Computed properties of Li5BiF8 (C2/m)

This crystal was derived from Ag5InF8 (C2/m) by replacing In by Bi, then replacing Ag by Li.

r2SCAN: meta-GGA DFT (our DFT code), gave the structure
HSE06: hybrid DFT (VASP), at the r2SCAN geometry
PBEsol: plane-wave DFT (our DFT code), relaxed for itself

Computing times, on virtual CPUs of a shared AMD EPYC server
Method | k-points | One run
r2SCAN (our DFT code) | 5×5×5 | 46 s on 1 CPU
PBEsol (our DFT code) | 5×5×5 | 23 s on 1 CPU
HSE06 (VASP) | 3×3×3 | not given
HSE12s+SOC (our DFT code) | 3×3×3 | 3 min on 2 CPUs
HSE06+BSE (VASP) | 5×5×5 | not given
One run is the wall time to compute the 14-atom cell from scratch, at fixed geometry with those k-points, plus any analysis of its bands, orbitals and charges, which differs between methods. The time of a method with +BSE in its name includes its semilocal bands and screening, but not the run whose gap it borrows.

The cell's proportions changed by 36% as it relaxed. To within 0.02 Å, the relaxed crystal has the higher symmetry R-3m. A machine-learned potential finds that this structure, once disturbed, distorts and gains at least 49 meV per atom. In a test of crystals so near a higher symmetry, about one in twenty had stopped over 1 meV per atom short of its minimum. Spin-orbit coupling is left out of the properties listed below, though the crystal holds Bi.

{"space_group": "C2/m (No. 12)", "abc_angstrom": [10.307, 5.949, 6.185], "angles": [90, 123.74, 90], "sites": [["F", "4i", 0.7405, 0, 0.2152], ["F", "4i", 0.2496, 0, 0.2485], ["F", "8j", 0.4873, 0.2531, 0.2151], ["Li", "2a", 0, 0, 0], ["Li", "4e", 0.25, 0.25, 0], ["Li", "4i", 0.6229, 0, 0.3688], ["Bi", "2c", 0, 0, 0.5]]}

Property | Method and value
Band gap (eV) | r2SCAN gives 5.24, HSE06 gives 6.20, PBEsol gives 4.73
Formation energy (eV/atom) | r2SCAN gives −2.887, PBEsol gives −2.706
Volume per atom (Å³) | r2SCAN gives 11.26, PBEsol gives 11.41
Bulk modulus (GPa) | PBEsol gives 48

In r2SCAN the gap is indirect; the valence edge is mainly F p and Bi s; the conduction edge is mainly Bi p. Excitons were added by the Bethe-Salpeter equation (HSE06+BSE, in VASP), on r2SCAN bands moved rigidly to the gap of HSE06. In tests, such excitons' binding energies lay 10 to 90% above those of published calculations. The ions are held still. In a polar crystal their screening weakens the real binding, at times severalfold if it is well under 1 eV. The equation's k-mesh and limited bands can put its refractive index 5% off, or 10% near the absorption edge. HSE06's gap is often 1 to 3 eV too narrow in a wide-gap crystal, and about 1 eV in a thin film, which puts the excitons too low by as much, and an index up to 15% too high. In HSE06+BSE, the lowest direct exciton's binding energy is 2.04 eV, the lowest bright exciton's energy is 4.43 eV and the mean refractive index at 589 nm is 1.61. The binding energy counts from the smallest direct gap, and that exciton is bright.

At 0 K, r2SCAN finds it unstable, with imaginary vibration at the zone centre (down to 105i cm⁻¹).